Relaxed structures: WO3

In WO3, one W atom in 8 was replaced by V, Nb or Mo. All runs used one cell of 32 atoms, in which the atoms and the lattice relaxed.

WO3 (Pbcm), relaxed in r2SCAN:
{"group": "Pbcm", "cell": {"a": 3.911, "b": 7.663, "c": 7.452}, "sites": [["O", "4a", 0, 0, 0], ["O", "4d", 0.0077, 0.7402, 0.25], ["O", "4d", 0.4908, 0.013, 0.75], ["W", "4d", 0.0612, 0.5292, 0.75]]}

WO3 (Pbcm), relaxed in PBE0:
{"group": "Pbcm", "cell": {"a": 3.909, "b": 7.656, "c": 7.422}, "sites": [["O", "4a", 0, 0, 0], ["O", "4d", 0.0081, 0.7404, 0.25], ["O", "4d", 0.4927, 0.014, 0.75], ["W", "4d", 0.0622, 0.5305, 0.75]]}

V substituting for W in WO3 (Pbcm), 1 in 8, spin-polarized, relaxed in r2SCAN:
32
Lattice="-7.85 0.0077 0 3.925 -0.0039 7.4349 -3.9328 7.5913 0" pbc="T T T"
O -3.916 0.031 0.001
O -7.893 3.811 0.004
O -11.77 7.592 0.003
O -7.815 1.982 1.846
O -5.931 3.898 1.824
W -4.175 3.987 1.8
O -5.831 0.108 1.86
O -1.906 0.104 1.858
W -3.651 0.195 1.863
W 0.274 0.191 1.854
O -3.89 1.979 1.872
O -2.006 3.894 1.893
W -8.1 3.991 1.917
O -7.866 5.784 1.857
O -3.941 5.781 1.861
O 0.009 0.028 3.717
O -3.968 3.807 3.714
O 0.003 3.794 3.73
O -7.845 7.588 3.714
O -3.934 1.818 5.576
O 0.043 1.858 5.576
V 0.3 3.537 5.576
W -3.681 3.596 5.576
O -5.93 3.685 5.576
O -1.956 3.7 5.576
O -4.003 5.638 5.576
O -0.021 5.597 5.576
W -8.114 7.349 5.576
W -4.189 7.42 5.576
O -5.937 7.533 5.576
O -2.015 7.455 5.576
O 0.003 3.794 7.422

V substituting for W in WO3 (Pbcm), 1 in 8, spin-polarized, relaxed in PBEsol:
32
Lattice="-7.7812 0.0075 0 3.8906 -0.0038 7.4534 -3.8982 7.6003 0" pbc="T T T"
O -7.821 3.814 0.004
O -11.668 7.601 0.003
O -5.888 3.893 1.836
W -4.113 3.984 1.804
O -5.773 0.099 1.863
O -1.882 0.095 1.864
W -3.643 0.188 1.869
W 0.247 0.184 1.857
O -7.751 1.984 1.852
O -3.86 1.981 1.874
O -1.997 3.889 1.891
W -8.003 3.988 1.923
O -7.793 5.789 1.859
O -3.903 5.785 1.867
O 0.01 0.03 3.728
O -3.931 3.81 3.723
O -0.003 3.803 3.745
O -7.777 7.598 3.724
O -3.9 1.819 5.59
O 0.035 1.867 5.59
V 0.275 3.548 5.59
W -3.667 3.606 5.59
O -5.87 3.698 5.59
O -1.926 3.711 5.59
O -3.961 5.643 5.59
O -0.022 5.603 5.59
W -8.018 7.365 5.59
W -4.127 7.434 5.59
O -5.892 7.545 5.59
O -2.005 7.48 5.59
O -0.003 3.803 7.435
O 0.01 0.03 7.452

Nb substituting for W in WO3 (Pbcm), 1 in 8, relaxed in r2SCAN:
32
Lattice="-7.7464 0.0113 0 3.8732 -0.0056 7.5028 -3.8845 7.7637 0" pbc="T T T"
O -7.71 0.013 0.003
O -7.702 3.885 0.002
O -7.736 7.762 0.014
O -3.841 3.871 0.06
O -5.828 0.095 1.883
O -1.954 0.089 1.868
W -4.062 0.247 1.878
W -0.188 0.242 1.873
O -7.788 2.014 1.856
O -3.915 2.008 1.896
O -5.848 3.974 1.879
O -1.975 3.969 1.872
W -7.95 4.139 1.877
W -4.077 4.133 1.874
O -7.799 5.902 1.867
O -3.925 5.897 1.884
O -3.837 0.008 3.748
O -7.714 3.876 3.691
O -3.829 3.88 3.749
O -3.863 7.756 3.737
O 0.098 1.796 5.627
O -3.779 1.876 5.627
W -3.654 3.65 5.627
Nb 0.251 3.62 5.627
O -5.666 3.829 5.627
O -1.879 3.819 5.627
O -7.719 5.79 5.627
O -3.823 5.778 5.627
W -7.9 7.54 5.627
W -4.03 7.552 5.627
O -5.801 7.666 5.627
O -1.922 7.666 5.627

Nb substituting for W in WO3 (Pbcm), 1 in 8, relaxed in PBEsol:
32
Lattice="-7.7058 0.0061 0 3.8529 -0.0031 7.5236 -3.859 7.7486 0" pbc="T T T"
O -7.68 0.009 0.003
O -7.659 3.872 0.002
O -7.697 7.744 0.012
O -3.818 3.863 0.056
O -5.804 0.079 1.886
O -1.952 0.076 1.876
W -4.021 0.228 1.882
W -0.168 0.225 1.879
O -7.744 2.003 1.863
O -3.891 2 1.898
O -1.963 3.949 1.878
O -5.816 3.953 1.884
W -7.881 4.111 1.883
W -4.028 4.108 1.879
O -7.752 5.885 1.872
O -3.899 5.882 1.89
O -7.671 3.866 3.706
O -3.844 7.74 3.75
O -3.827 0.006 3.759
O -3.806 3.869 3.76
O 0.09 1.801 5.643
O -3.767 1.872 5.643
Nb 0.227 3.632 5.643
W -3.653 3.659 5.643
O -5.638 3.831 5.643
O -1.864 3.825 5.643
O -7.669 5.778 5.643
O -3.803 5.764 5.643
W -7.834 7.54 5.643
W -3.984 7.552 5.643
O -5.773 7.664 5.643
O -1.916 7.662 5.643

Mo substituting for W in WO3 (Pbcm), 1 in 8, relaxed in r2SCAN:
32
Lattice="-7.8329 -0.0008 0 3.9164 0.0004 7.4364 -3.9157 7.6808 0" pbc="T T T"
O -0.005 0.009 0.004
O -7.84 3.835 0.001
O -3.886 1.999 1.849
O -5.909 3.948 1.85
O -5.841 0.107 1.856
O -1.925 0.107 1.862
W -3.676 0.234 1.861
W 0.24 0.235 1.857
O -7.802 1.999 1.87
O -1.992 3.948 1.868
W -8.072 4.074 1.863
W -4.156 4.074 1.855
O -7.863 5.839 1.857
O -3.946 5.839 1.861
O -3.921 0.008 3.714
O 0.001 0 3.724
O -7.823 3.844 3.724
O -3.924 3.836 3.717
O -3.888 1.842 5.577
O 0.038 1.851 5.577
W -3.662 3.603 5.577
Mo 0.261 3.589 5.577
O -5.846 3.73 5.577
O -1.922 3.733 5.577
O -3.961 5.67 5.577
O -0.025 5.698 5.577
W -8.078 7.446 5.577
W -4.158 7.431 5.577
O -5.908 7.58 5.577
O -2.001 7.571 5.577
O 0.001 0 7.431
O 0.009 3.845 7.431

Mo substituting for W in WO3 (Pbcm), 1 in 8, relaxed in PBEsol:
32
Lattice="-7.7813 -0.0005 0 3.8906 0.0002 7.4613 -3.8901 7.6693 0" pbc="T T T"
O -0.003 0.008 0.004
O -7.789 3.831 0.001
O -5.795 0.096 1.863
O -1.904 0.096 1.868
W -3.671 0.218 1.867
W 0.22 0.219 1.863
O -7.756 1.995 1.876
O -3.866 1.995 1.855
O -5.877 3.931 1.857
O -1.987 3.931 1.874
W -8.001 4.052 1.87
W -4.11 4.052 1.861
O -7.805 5.829 1.864
O -3.914 5.829 1.866
O -3.894 0.008 3.727
O 0 0.001 3.736
O -7.773 3.838 3.738
O -3.899 3.831 3.73
O -3.87 1.841 5.596
O 0.031 1.85 5.596
W -3.654 3.614 5.596
Mo 0.241 3.6 5.596
O -5.802 3.736 5.596
O -1.903 3.738 5.596
O -3.929 5.664 5.596
O -0.02 5.687 5.596
W -8.006 7.449 5.596
W -4.113 7.438 5.596
O -5.877 7.581 5.596
O -1.995 7.571 5.596
O 0 0.001 7.456
O 0.008 3.839 7.454

Mo substituting for W in WO3 (Pbcm), 1 in 8, relaxed in PBE0:
32
Lattice="-7.8319 -0.0003 0 3.916 0.0002 7.4048 -3.9156 7.6717 0" pbc="T T T"
O -0.005 0.008 0.005
O -7.84 3.831 0.001
O -5.847 0.116 1.848
W 0.245 0.243 1.849
O -3.882 1.995 1.84
O -5.9 3.952 1.842
W -4.16 4.078 1.845
O -7.863 5.831 1.849
O -1.931 0.116 1.854
W -3.671 0.243 1.853
O -7.798 1.995 1.862
O -1.984 3.952 1.861
W -8.075 4.077 1.857
O -3.947 5.831 1.854
O -3.921 0.008 3.698
O 0.002 0.002 3.709
O -7.823 3.841 3.711
O -3.924 3.831 3.701
O -3.887 1.841 5.554
O 0.041 1.857 5.554
W -3.656 3.591 5.554
Mo 0.266 3.575 5.554
O -5.86 3.716 5.554
O -1.93 3.718 5.554
O -3.966 5.663 5.554
O -0.028 5.692 5.554
W -8.083 7.429 5.554
W -4.162 7.412 5.554
O -5.9 7.564 5.554
O -1.995 7.553 5.554
O 0.002 0.002 7.398
O 0.009 3.841 7.396

Mo substituting for W in WO3 (Pbcm), 1 in 8, relaxed in HSE06:
32
Lattice="-7.8307 -0.0003 0 3.9153 0.0001 7.4056 -3.915 7.6696 0" pbc="T T T"
O -0.005 0.008 0.004
O -7.839 3.83 0.001
O -5.846 0.115 1.848
W 0.244 0.241 1.85
O -3.882 1.994 1.84
O -5.899 3.95 1.842
W -4.158 4.075 1.845
O -7.862 5.829 1.849
O -1.931 0.115 1.855
W -3.671 0.241 1.853
O -7.797 1.994 1.862
O -1.984 3.95 1.861
W -8.074 4.075 1.858
O -3.946 5.829 1.854
O -3.92 0.008 3.698
O 0.002 0.001 3.709
O -7.822 3.839 3.712
O -3.923 3.83 3.702
O -3.887 1.841 5.554
O 0.04 1.857 5.554
W -3.656 3.591 5.554
Mo 0.265 3.576 5.554
O -5.859 3.716 5.554
O -1.929 3.718 5.554
O -3.965 5.662 5.554
O -0.028 5.691 5.554
W -8.081 7.429 5.554
W -4.161 7.412 5.554
O -5.899 7.563 5.554
O -1.995 7.552 5.554
O 0.002 0.001 7.399
O 0.009 3.84 7.397
